Relaxed structures: Ir2Ni2GeSi3

In Ir2Ni2GeSi3, every Ir atom was replaced by Co, Ru, Pd or Pt. Each began in the structure of Ir2Ni2GeSi3, and the atoms and the lattice relaxed within its symmetry.

Ir2Ni2GeSi3 (Pm), relaxed in PBEsol (VASP):
{"group": "Pm", "cell": {"a": 5.226, "b": 3.461, "c": 5.98, "beta": 90.02}, "sites": [["Ge", "1b", 0.827, 0.5, 0.5872], ["Ir", "1a", 0.4949, 0, 0.7026], ["Ir", "1b", 0.4948, 0.5, 0.2959], ["Ni", "1a", 0.0077, 0, 0.8102], ["Ni", "1b", 0.9943, 0.5, 0.1962], ["Si", "1a", 0.1834, 0, 0.4092], ["Si", "1a", 0.6852, 0, 0.0743], ["Si", "1b", 0.3127, 0.5, 0.9245]]}

Ir2Ni2GeSi3 (Pm), relaxed in MS2 (GPAW):
{"group": "Pm", "cell": {"a": 5.218, "b": 3.468, "c": 5.968, "beta": 90.04}, "sites": [["Ge", "1b", 0.8272, 0.5, 0.5877], ["Ir", "1a", 0.4956, 0, 0.7015], ["Ir", "1b", 0.495, 0.5, 0.2968], ["Ni", "1a", 0.0077, 0, 0.8096], ["Ni", "1b", 0.9944, 0.5, 0.1963], ["Si", "1a", 0.1819, 0, 0.4092], ["Si", "1a", 0.6845, 0, 0.0751], ["Si", "1b", 0.3137, 0.5, 0.9238]]}

Ir2Ni2GeSi3 (Pm), relaxed in PW91 (SIESTA):
{"group": "Pm", "cell": {"a": 5.334, "b": 3.476, "c": 6.076, "beta": 90.06}, "sites": [["Ge", "1b", 0.8282, 0.5, 0.5853], ["Ir", "1a", 0.4918, 0, 0.7032], ["Ir", "1b", 0.4958, 0.5, 0.295], ["Ni", "1a", 0.0061, 0, 0.8141], ["Ni", "1b", 0.996, 0.5, 0.1937], ["Si", "1a", 0.1845, 0, 0.4104], ["Si", "1a", 0.684, 0, 0.0733], ["Si", "1b", 0.3136, 0.5, 0.9251]]}

Co2Ni2GeSi3 (Pm), relaxed in PBEsol (VASP):
{"group": "Pm", "cell": {"a": 5.224, "b": 3.152, "c": 5.796, "beta": 90.3}, "sites": [["Co", "1a", 0.4973, 0, 0.3024], ["Co", "1b", 0.4917, 0.5, 0.6991], ["Ge", "1b", 0.8062, 0.5, 0.4252], ["Ni", "1a", 0.011, 0, 0.185], ["Ni", "1b", 0.9958, 0.5, 0.8105], ["Si", "1a", 0.1981, 0, 0.5772], ["Si", "1a", 0.6759, 0, 0.9296], ["Si", "1b", 0.3239, 0.5, 0.071]]}

Co2Ni2GeSi3 (Pm), relaxed in PW91 (SIESTA):
{"group": "Pm", "cell": {"a": 5.293, "b": 3.209, "c": 5.878, "beta": 90.29}, "sites": [["Co", "1a", 0.4963, 0, 0.3019], ["Co", "1b", 0.4914, 0.5, 0.7001], ["Ge", "1b", 0.8075, 0.5, 0.4247], ["Ni", "1a", 0.0115, 0, 0.1842], ["Ni", "1b", 0.9963, 0.5, 0.8106], ["Si", "1a", 0.1971, 0, 0.5776], ["Si", "1a", 0.6753, 0, 0.9299], ["Si", "1b", 0.3246, 0.5, 0.071]]}

Ru2Ni2GeSi3 (Pm), relaxed in PBEsol (VASP):
{"group": "Pm", "cell": {"a": 5.546, "b": 3.004, "c": 6.219, "beta": 90.55}, "sites": [["Ge", "1b", 0.8211, 0.5, 0.5652], ["Ni", "1a", 0.0088, 0, 0.8159], ["Ni", "1b", 0.9958, 0.5, 0.1911], ["Ru", "1a", 0.4962, 0, 0.6984], ["Ru", "1b", 0.4934, 0.5, 0.2994], ["Si", "1a", 0.1862, 0, 0.4311], ["Si", "1a", 0.6887, 0, 0.0529], ["Si", "1b", 0.3099, 0.5, 0.9461]]}

Ru2Ni2GeSi3 (Pm), relaxed in PW91 (SIESTA):
{"group": "Pm", "cell": {"a": 5.611, "b": 3.061, "c": 6.308, "beta": 90.59}, "sites": [["Ge", "1b", 0.8213, 0.5, 0.5656], ["Ni", "1a", 0.0084, 0, 0.8168], ["Ni", "1b", 0.9965, 0.5, 0.1912], ["Ru", "1a", 0.4945, 0, 0.6992], ["Ru", "1b", 0.4936, 0.5, 0.2981], ["Si", "1a", 0.1871, 0, 0.4303], ["Si", "1a", 0.6879, 0, 0.0532], ["Si", "1b", 0.3106, 0.5, 0.9456]]}

Pd2Ni2GeSi3 (Pm), relaxed in PBEsol (VASP):
{"group": "Pm", "cell": {"a": 5.408, "b": 3.414, "c": 5.87, "beta": 90.38}, "sites": [["Ge", "1b", 0.8384, 0.5, 0.5849], ["Ni", "1a", 0.0134, 0, 0.8204], ["Ni", "1b", 0.9933, 0.5, 0.1846], ["Pd", "1a", 0.4959, 0, 0.6961], ["Pd", "1b", 0.492, 0.5, 0.3014], ["Si", "1a", 0.1655, 0, 0.4125], ["Si", "1a", 0.7034, 0, 0.0779], ["Si", "1b", 0.2982, 0.5, 0.9223]]}

Pd2Ni2GeSi3 (Pm), relaxed in PW91 (SIESTA):
{"group": "Pm", "cell": {"a": 5.537, "b": 3.427, "c": 5.995, "beta": 90.4}, "sites": [["Ge", "1b", 0.8379, 0.5, 0.5828], ["Ni", "1a", 0.0136, 0, 0.8211], ["Ni", "1b", 0.9949, 0.5, 0.1847], ["Pd", "1a", 0.4928, 0, 0.6974], ["Pd", "1b", 0.4927, 0.5, 0.2994], ["Si", "1a", 0.1658, 0, 0.4145], ["Si", "1a", 0.7056, 0, 0.0757], ["Si", "1b", 0.2967, 0.5, 0.9243]]}

Pt2Ni2GeSi3 (Pm), relaxed in PBEsol (VASP):
{"group": "Pm", "cell": {"a": 5.351, "b": 3.504, "c": 5.849, "beta": 90.28}, "sites": [["Ge", "1b", 0.8407, 0.5, 0.588], ["Ni", "1a", 0.0101, 0, 0.8205], ["Ni", "1b", 0.9942, 0.5, 0.1852], ["Pt", "1a", 0.4943, 0, 0.6995], ["Pt", "1b", 0.4934, 0.5, 0.2983], ["Si", "1a", 0.1671, 0, 0.4082], ["Si", "1a", 0.7007, 0, 0.0819], ["Si", "1b", 0.2996, 0.5, 0.9183]]}

Pt2Ni2GeSi3 (Pm), relaxed in MS2 (GPAW):
{"group": "Pm", "cell": {"a": 5.351, "b": 3.508, "c": 5.843, "beta": 90.29}, "sites": [["Ge", "1b", 0.8405, 0.5, 0.5896], ["Ni", "1a", 0.0104, 0, 0.8203], ["Ni", "1b", 0.9939, 0.5, 0.1851], ["Pt", "1a", 0.495, 0, 0.6978], ["Pt", "1b", 0.494, 0.5, 0.2998], ["Si", "1a", 0.166, 0, 0.4074], ["Si", "1a", 0.7003, 0, 0.0819], ["Si", "1b", 0.2999, 0.5, 0.9182]]}

Pt2Ni2GeSi3 (Pm), relaxed in PW91 (SIESTA):
{"group": "Pm", "cell": {"a": 5.456, "b": 3.529, "c": 5.972, "beta": 90.25}, "sites": [["Ge", "1b", 0.8406, 0.5, 0.5866], ["Ni", "1a", 0.0094, 0, 0.8214], ["Ni", "1b", 0.9956, 0.5, 0.1854], ["Pt", "1a", 0.4915, 0, 0.7014], ["Pt", "1b", 0.4944, 0.5, 0.2953], ["Si", "1a", 0.1682, 0, 0.4099], ["Si", "1a", 0.7018, 0, 0.0805], ["Si", "1b", 0.2984, 0.5, 0.9195]]}

Co2Ni2GeSi3 (Pm), held on the lattice of Ir2Ni2GeSi3, relaxed in PBEsol (VASP):
{"group": "Pm", "cell": {"a": 5.226, "b": 3.461, "c": 5.98, "beta": 90.02}, "sites": [["Co", "1a", 0.4958, 0, 0.7057], ["Co", "1b", 0.4937, 0.5, 0.2928], ["Ge", "1b", 0.7988, 0.5, 0.5834], ["Ni", "1a", 0.0076, 0, 0.8062], ["Ni", "1b", 0.9984, 0.5, 0.199], ["Si", "1a", 0.2077, 0, 0.4136], ["Si", "1a", 0.6769, 0, 0.0762], ["Si", "1b", 0.321, 0.5, 0.9231]]}

Co2Ni2GeSi3 (Pm), held on the lattice of Ir2Ni2GeSi3, relaxed in PW91 (SIESTA):
{"group": "Pm", "cell": {"a": 5.334, "b": 3.477, "c": 6.075, "beta": 90.07}, "sites": [["Co", "1a", 0.4936, 0, 0.7058], ["Co", "1b", 0.4943, 0.5, 0.2915], ["Ge", "1b", 0.8003, 0.5, 0.5824], ["Ni", "1a", 0.0073, 0, 0.8093], ["Ni", "1b", 0.9999, 0.5, 0.1978], ["Si", "1a", 0.2069, 0, 0.4144], ["Si", "1a", 0.6765, 0, 0.0746], ["Si", "1b", 0.3213, 0.5, 0.9241]]}
